Orthorhombic BaCdCr4O8 from first principles

The starting structure is that of BaCaGa4O8 (Imm2), with Ga replaced by Cr, and Ca replaced by Cd.

VASP relaxed the atoms and the lattice in PBE+U, with PBE PAW potentials (O, Cr_pv, Cd, Ba_sv_GW), a 520 eV cutoff, Gaussian smearing of 0.05 eV, U = 3.7 eV on Cr d and 5×5×5 k-points along the computed cell's own vectors. r2SCAN was run once at that geometry, with no U, from the same starting spins. Its potential for Cr has the 3p shell in the core. The spins are collinear and spin–orbit coupling is left out, so no moment has an orbital part. An atom's moment is the part within a sphere round it, so the atoms' moments needn't add up to the cell's. In a test, such moments on V to Ni lay typically 0.2 to 0.4 μB from measured ordered moments. In a test, a search of spin orders like the one below ended with antiparallel spins for three in four known antiferromagnets, and with parallel ones for seven in eight ferromagnets.

Computing times, on virtual CPUs of a shared Intel Xeon server
Method | k-points | Work | Runs | Total CPU time
PBE+U (VASP) | 5×5×5 | 1 cell of 14 atoms, relaxed | 14 | 6.7 h
r2SCAN (VASP) | 5×5×5 | 1 cell of 14 atoms, fixed geometry | 1 | 46 min
A total includes any relaxation, mostly from another method's geometry, and further runs for band edges, spin states, other properties or references, whose cells and meshes can differ.

A machine-learned potential finds that the relaxed structure, once disturbed, distorts and gains about 120 meV per atom or more. The PBE+U formation energy is against the pure elements, each relaxed by the same method but with no U on Cr. It includes the fitted corrections of Wang et al. (2021) that the Materials Project uses: −0.687 eV for each O and −1.999 eV for each Cr. In a test on known compounds, such values lay typically 0.05 eV per atom from measured enthalpies, and over 0.18 in one case of ten. It doesn't show whether the crystal is stable against other compounds.

Net spin moment of the 14-atom cell: PBE+U gives 12.00 μB, r2SCAN gives 11.99 μB
Formation energy: PBE+U gives −1.979 eV/atom
Volume: PBE+U gives 14.43 Å³ per atom

In PBE+U the state given has parallel spins, and a gap at the computed k-points. Its spins started with sizes of 4 μB on Cr. The crystal was first relaxed from a start with parallel spins, and two other patterns of signs were then tried at that geometry. The first state is the one given. The nearest other had antiparallel spins that cancel, and lay 11 meV per atom of Cr above it. An order that wasn't tried may lie lower. The relaxation kept the symmetry of the atoms and their starting spins. Any distortions of under 0.02 Å were then averaged out.

The crystal is orthorhombic, Imm2 (No. 44), with a = 8.259 Å, b = 9.723 Å, c = 5.030 Å. These and the sites are of the conventional cell, and the computed one has 14 atoms.

Element | Site | Position | Spin moment in PBE+U (μB) | Spin moment in r2SCAN (μB)
O | 8e | 0.2154, 0.3457, 0.4091 | −0.03 | −0.01
O | 4c | 0.1716, 0, 0.4672 | −0.08 | −0.08
O | 4d | 0, 0.3150, 0.8926 | −0.02 | −0.01
Cr | 8e | 0.2153, 0.3357, 0.0261 | 2.94 | 2.89
Cd | 2b | 1/2, 0, 0.0492 | 0.02 | 0.03
Ba | 2a | 0, 0, 0.9707 | 0.01 | 0.01